CoPSe (P21/c)

The starting structure is a calculated one from the Alexandria database (agm003607592).

Structure relaxed by r2SCAN in our DFT code. Also run on that structure: the hybrid HSE06 (our DFT code). Relaxed separately: PBEsol (our DFT code) and the machine-learned potential PET-OMat-S.

Computing times, on virtual CPUs of a shared AMD EPYC server
Method | k-points | One run
r2SCAN (our DFT code) | 5×5×5 | 87 s on 1 CPU
r2SCAN (VASP) | 5×5×5 | not given
PBEsol (our DFT code) | 5×5×5 | 43 s on 1 CPU
r2SCAN+rVV10 (our DFT code) | 5×5×5 | 66 s on 2 CPUs
HISS (our DFT code) | 3×3×3 | 93 s on 1 CPU
HSE06 (our DFT code) | 3×3×3 | 81 s on 1 CPU
PET-OMat-S | n/a | under 1 s on 1 CPU
One run is the wall time to compute the 12-atom cell from scratch, at fixed geometry with those k-points, plus any analysis of its bands, orbitals and charges, which differs between methods. Semilocal runs correct the energies, forces and stresses of HISS (our DFT code) and HSE06 (our DFT code) for a coarse k-mesh, and a single run's time leaves them out.

The properties listed below are for a state with no moment on Co. The formation energy's elemental references include orthorhombic P. The HSE06 k-mesh is coarse, which can put its gap about 0.1 eV off.

The crystal is monoclinic (P21/c). Its primitive cell in POSCAR format:
CoPSe
1.0
5.785 0 -0.0172
0 5.5719 0
-1.4541 0 5.5429
P Co Se
4 4 4
Direct
0.1356 0.125 0.8602
0.8644 0.875 0.1398
0.8644 0.625 0.6398
0.1356 0.375 0.3602
0.2349 0.0142 0.2462
0.7651 0.9858 0.7538
0.7651 0.5142 0.2538
0.2349 0.4858 0.7462
0.3454 0.6245 0.1564
0.6546 0.3755 0.8436
0.6546 0.1245 0.3436
0.3454 0.8755 0.6564

Co has 3 P at 2.21 to 2.23 and 3 Se at 2.36 to 2.43 Å.

Property | r2SCAN | HSE06 | PBEsol | PET-OMat-S
Band gap (eV) | 0.30 | 0.95 | 0.02 | n/a
Formation energy (eV/atom) | −0.484 | n/a | −0.570 | −0.469
Volume per atom (Å³) | 14.88 | n/a | 14.44 | 15.06
Bulk modulus (GPa) | n/a | n/a | 154 | 134
Harmonic-mean electron mass (m_e) | 0.726 | 0.647 | n/a | n/a
Harmonic-mean hole mass (m_e) | 0.35 | 0.32 | n/a | n/a
Shear modulus (GPa) | n/a | n/a | 108 | 94

In r2SCAN the gap is indirect; the conduction edge is mainly Co d. The hybrid HISS in our DFT code disagrees on the band gap, giving 1.35 eV.

At 0 K, PBEsol finds no imaginary vibration at the zone centre.